Relaxed structures: Na2PO8Cl

A uniaxial stress strained Na2PO8Cl along [0001]. Positive strain is tensile. Indices refer to the conventional cell of the ordered crystal (P3). The atoms and the rest of the lattice relaxed, so that the only stress is the imposed one.

Na2PO8Cl (P3), -3% uniaxial strain along [0001], relaxed in PBEsol (Quantum ESPRESSO):
{"group": "P3", "cell": {"a": 6.017, "c": 9.986}, "sites": [["Cl", "1c", "2/3", "1/3", 0.7915], ["Na", "1b", "1/3", "2/3", 0.6827], ["Na", "1c", "2/3", "1/3", 0.1647], ["O", "1b", "1/3", "2/3", 0.4597], ["O", "1c", "2/3", "1/3", 0.9371], ["O", "3d", 0.0571, 0.5297, 0.2537], ["O", "3d", 0.4631, 0.0869, 0.7434], ["P", "1b", "1/3", "2/3", 0.3067]]}

Na2PO8Cl (P3), -1.5% uniaxial strain along [0001], relaxed in PBEsol (Quantum ESPRESSO):
{"group": "P3", "cell": {"a": 5.961, "c": 10.141}, "sites": [["Cl", "1c", "2/3", "1/3", 0.7925], ["Na", "1b", "1/3", "2/3", 0.6783], ["Na", "1c", "2/3", "1/3", 0.1603], ["O", "1b", "1/3", "2/3", "11/24"], ["O", "1c", "2/3", "1/3", 0.9359], ["O", "3d", 0.0547, 0.5283, 0.2551], ["O", "3d", 0.4588, 0.0858, 0.7451], ["P", "1b", "1/3", "2/3", 0.3077]]}

Na2PO8Cl (P3), +1.5% uniaxial strain along [0001], relaxed in PBEsol (Quantum ESPRESSO):
{"group": "P3", "cell": {"a": 5.84, "c": 10.449}, "sites": [["Cl", "1c", "2/3", "1/3", 0.7945], ["Na", "1b", "1/3", "2/3", 0.6699], ["Na", "1c", "2/3", "1/3", 0.1522], ["O", "1b", "1/3", "2/3", 0.4556], ["O", "1c", "2/3", "1/3", 0.9336], ["O", "3d", 0.0494, 0.5251, 0.2577], ["O", "3d", 0.4497, 0.0835, 0.7485], ["P", "1b", "1/3", "2/3", 0.3095]]}

Na2PO8Cl (P3), +3% uniaxial strain along [0001], relaxed in PBEsol (Quantum ESPRESSO) (doubtful):
{"group": "P3", "cell": {"a": 5.768, "c": 10.604}, "sites": [["Cl", "1c", "2/3", "1/3", 0.7952], ["Na", "1b", "1/3", "2/3", 0.6662], ["Na", "1c", "2/3", "1/3", 0.1482], ["O", "1b", "1/3", "2/3", 0.4545], ["O", "1c", "2/3", "1/3", 0.9324], ["O", "3d", 0.0461, 0.5233, 0.259], ["O", "3d", 0.4439, 0.0824, 0.7499], ["P", "1b", "1/3", "2/3", 0.3106]]}

Na2PO8Cl (P3), +3% uniaxial strain along [0001], other dimensions held, relaxed in PBEsol (Quantum ESPRESSO):
{"group": "P3", "cell": {"a": 5.899, "c": 10.604}, "sites": [["Cl", "1c", "2/3", "1/3", 0.797], ["Na", "1b", "1/3", "2/3", 0.6653], ["Na", "1c", "2/3", "1/3", 0.1541], ["O", "1b", "1/3", "2/3", 0.4516], ["O", "1c", "2/3", "1/3", 0.9342], ["O", "3d", 0.0519, 0.5261, 0.2564], ["O", "3d", 0.465, 0.0787, 0.7516], ["P", "1b", "1/3", "2/3", 0.3075]]}
